Relaxed structures: RhSn2

Films of RhSn2 with (101) faces were cut to different thicknesses. Each has the bulk's composition, and bare surfaces. The in-plane lattice was held at the bulk's, and all atoms relaxed.

RhSn2 (I4/mcm), relaxed in r2SCAN+SOC:
{"group": "I4/mcm", "cell": {"a": 6.427, "c": 5.726}, "sites": [["Rh", "4a", 0, 0, 0.25], ["Sn", "8h", 0.1625, 0.3375, 0.5]]}

The (101) surface of RhSn2 (I4/mcm), 4.2 Å film, relaxed in r2SCAN:
6
Lattice="5.372 -0.0049 0 -1.5193 5.1527 0 0 0 15.8675" pbc="T T F"
Sn 0.207 2.188 6.54
Rh -0.821 4.742 6.95
Sn 1.883 5.087 7.16
Sn 3.482 2.945 8.707
Rh 0.813 3.295 8.918
Sn 1.305 0.696 9.327

The (101) surface of RhSn2 (I4/mcm), 4.2 Å film, relaxed in PBEsol:
6
Lattice="5.342 -0.0001 0 -1.5062 5.1253 0 0 0 15.8675" pbc="T T F"
Sn 0.259 2.185 6.53
Rh -0.808 4.709 6.955
Sn 1.882 5.088 7.175
Sn 3.46 2.908 8.693
Rh 0.808 3.288 8.913
Sn 1.247 0.686 9.338

The (101) surface of RhSn2 (I4/mcm), 4.2 Å film, relaxed in r2SCAN+SOC:
6
Lattice="5.3712 -0.0061 0 -1.5202 5.1516 0 0 0 15.8675" pbc="T T F"
Sn 0.205 2.189 6.537
Rh -0.822 4.743 6.951
Sn 1.881 5.083 7.158
Sn 3.481 2.945 8.709
Rh 0.813 3.291 8.916
Sn 1.306 0.694 9.33

The (101) surface of RhSn2 (I4/mcm), 6.4 Å film, relaxed in r2SCAN:
9
Lattice="5.372 -0.0049 0 -1.5193 5.1527 0 0 0 17.9905" pbc="T T F"
Sn 0.368 2.256 6.55
Sn 3.408 0.091 7.116
Rh -0.797 4.784 7.073
Sn 3.398 2.817 8.483
Rh 0.791 3.5 8.995
Sn 0.919 0.657 9.508
Rh 2.471 2.339 10.917
Sn 2.154 5.045 10.875
Sn -0.284 2.744 11.441

The (101) surface of RhSn2 (I4/mcm), 6.4 Å film, relaxed in PBEsol:
9
Lattice="5.342 -0.0001 0 -1.5062 5.1253 0 0 0 17.9905" pbc="T T F"
Sn 0.422 2.235 6.562
Sn 3.398 0.091 7.138
Rh -0.78 4.737 7.073
Sn 3.392 2.786 8.494
Rh 0.783 3.475 8.995
Sn 0.893 0.658 9.496
Rh 2.435 2.331 10.917
Sn 2.141 5.03 10.853
Sn -0.305 2.779 11.429

The (101) surface of RhSn2 (I4/mcm), 6.4 Å film, relaxed in r2SCAN+SOC:
9
Lattice="5.3712 -0.0061 0 -1.5202 5.1516 0 0 0 17.9905" pbc="T T F"
Sn 0.366 2.257 6.549
Sn 3.406 0.091 7.114
Rh -0.8 4.785 7.073
Sn 3.396 2.815 8.481
Rh 0.79 3.499 8.995
Sn 0.919 0.656 9.509
Rh 2.472 2.337 10.917
Sn 2.154 5.042 10.876
Sn -0.283 2.742 11.442

The (101) surface of RhSn2 (I4/mcm), 8.5 Å film, relaxed in r2SCAN:
12
Lattice="5.372 -0.0049 0 -1.5193 5.1527 0 0 0 20.1134" pbc="T T F"
Sn 0.258 2.203 6.54
Rh -0.865 4.696 7.027
Sn 1.804 5.118 7.064
Sn 3.35 2.748 8.511
Rh 0.707 3.463 9.085
Sn 0.817 0.676 9.395
Sn 2.207 5.092 10.719
Rh 2.317 2.306 11.028
Sn -0.326 3.021 11.602
Sn 1.22 0.65 13.05
Rh 3.889 1.072 13.086
Sn 2.766 3.565 13.573

The (101) surface of RhSn2 (I4/mcm), 8.5 Å film, relaxed in PBEsol:
12
Lattice="5.342 -0.0001 0 -1.5062 5.1253 0 0 0 20.1134" pbc="T T F"
Sn 0.339 2.192 6.561
Rh -0.835 4.656 7.043
Sn 1.824 5.106 7.098
Sn 3.353 2.722 8.527
Rh 0.712 3.44 9.086
Sn 0.814 0.672 9.405
Sn 2.198 5.07 10.708
Rh 2.3 2.302 11.028
Sn -0.341 3.019 11.587
Sn 1.188 0.635 13.015
Rh 3.847 1.086 13.07
Sn 2.673 3.55 13.553

The (101) surface of RhSn2 (I4/mcm), 8.5 Å film, relaxed in r2SCAN+SOC:
12
Lattice="5.3712 -0.0061 0 -1.5202 5.1516 0 0 0 20.1134" pbc="T T F"
Sn 0.255 2.203 6.538
Rh -0.867 4.696 7.026
Sn 1.802 5.117 7.063
Sn 3.347 2.746 8.509
Rh 0.705 3.461 9.085
Sn 0.816 0.675 9.395
Sn 2.206 5.09 10.719
Rh 2.317 2.305 11.029
Sn -0.325 3.02 11.604
Sn 1.221 0.649 13.051
Rh 3.89 1.07 13.087
Sn 2.768 3.563 13.575

The (101) surface of RhSn2 (I4/mcm), 10.6 Å film, relaxed in r2SCAN:
15
Lattice="5.372 -0.0049 0 -1.5193 5.1527 0 0 0 22.2363" pbc="T T F"
Sn 0.304 2.221 6.522
Rh -0.789 4.728 7.004
Sn 3.398 0.018 7.086
Sn 3.4 2.785 8.52
Rh 0.776 3.494 9.06
Sn 0.877 0.738 9.363
Sn 2.234 5.137 10.724
Rh 2.317 2.38 11.118
Sn -0.387 3.083 11.513
Sn 1.148 0.535 12.873
Rh 3.82 1.216 13.176
Sn 2.4 3.534 13.716
Rh 0.074 0.067 15.232
Sn -0.254 2.751 15.151
Sn 2.732 0.404 15.714

The (101) surface of RhSn2 (I4/mcm), 10.6 Å film, relaxed in PBEsol:
15
Lattice="5.342 -0.0001 0 -1.5062 5.1253 0 0 0 22.2363" pbc="T T F"
Sn 0.39 2.203 6.548
Rh -0.76 4.676 7.021
Sn 3.403 0.019 7.119
Sn 3.401 2.748 8.538
Rh 0.778 3.463 9.071
Sn 0.871 0.718 9.377
Sn 2.225 5.104 10.723
Rh 2.299 2.36 11.118
Sn -0.39 3.064 11.513
Sn 1.126 0.528 12.859
Rh 3.786 1.212 13.165
Sn 2.36 3.527 13.698
Sn -0.258 2.76 15.117
Rh 0.041 0.078 15.215
Sn 2.686 0.485 15.688

The (101) surface of RhSn2 (I4/mcm), 10.6 Å film, relaxed in r2SCAN+SOC:
15
Lattice="5.3712 -0.0061 0 -1.5202 5.1516 0 0 0 22.2363" pbc="T T F"
Sn 0.3 2.222 6.519
Rh -0.793 4.729 7.004
Sn 3.394 0.02 7.084
Sn 3.398 2.785 8.519
Rh 0.774 3.493 9.059
Sn 0.875 0.739 9.363
Sn 2.233 5.135 10.723
Rh 2.317 2.38 11.118
Sn -0.387 3.082 11.513
Sn 1.149 0.534 12.874
Rh 3.82 1.214 13.177
Sn 2.401 3.531 13.718
Rh 0.076 0.065 15.232
Sn -0.251 2.748 15.152
Sn 2.734 0.401 15.717
